CeFe2Ga3 (P6/mmm)

This crystal was derived from CeNi2Al3 (P6/mmm) by replacing Ni by Fe, then replacing Al by Ga.

Method
Our DFT code relaxed the cell in PBEsol, with our DFT code's soft PAW datasets, plane waves to 420 eV, Gaussian smearing of 0.1 eV. A copy was also relaxed with the machine-learned potential PET-OMat-S.

Computing times, on virtual CPUs of a shared AMD EPYC server
Method | k-points | One run
PBEsol (our DFT code) | 8×8×4 | 2.2 min on 2 CPUs
r2SCAN+SOC (VASP) | 8×8×4 | not given
TM (VASP) | 8×8×4 | not given
PET-OMat-S | n/a | under 1 s on 1 CPU
One run is the wall time to compute the 12-atom cell from scratch, at fixed geometry with those k-points, plus any analysis of its bands, orbitals and charges, which differs between methods.

A machine-learned potential finds that this structure, once disturbed, distorts and gains at least 7 meV per atom. Bulk CeFe2Ga3 was computed with one antiparallel order, which can lower its symmetry. At its relaxed geometry under PBEsol, the parallel order ends about 20 meV per magnetic atom higher, and no other order was tried.

Structure
The crystal is hexagonal (P6/mmm). Its 12-atom cell in JSON:
{"lattice_angstrom": [[5.1952, 0.0, 0.0], [-2.5976, 4.4992, 0.0], [0.0, 0.0, 8.0521]], "species": ["Ga", "Ga", "Ga", "Ga", "Ga", "Ga", "Fe", "Fe", "Fe", "Fe", "Ce", "Ce"], "fractional": [[0.5, 0.0, 0.25], [0.5, 0.5, 0.25], [0.0, 0.5, 0.25], [0.5, 0.0, 0.75], [0.5, 0.5, 0.75], [0.0, 0.5, 0.75], [0.3333, 0.6667, 0.0], [0.6667, 0.3333, 0.0], [0.3333, 0.6667, 0.5], [0.6667, 0.3333, 0.5], [0.0, 0.0, 0.0], [0.0, 0.0, 0.5]]}

Properties
Formation energy (eV/atom): PET-OMat-S gives −0.266
Volume per atom (Å³): PET-OMat-S gives 16.58

r2SCAN in our DFT code has no result, as it didn't converge within the allowed steps. The hybrid HSE06 in our DFT code has no result, as its electronic state failed the program's own checks.

Stability
At 0 K, PET-OMat-S finds it unstable, with imaginary vibration at the zone centre (down to 71i cm⁻¹).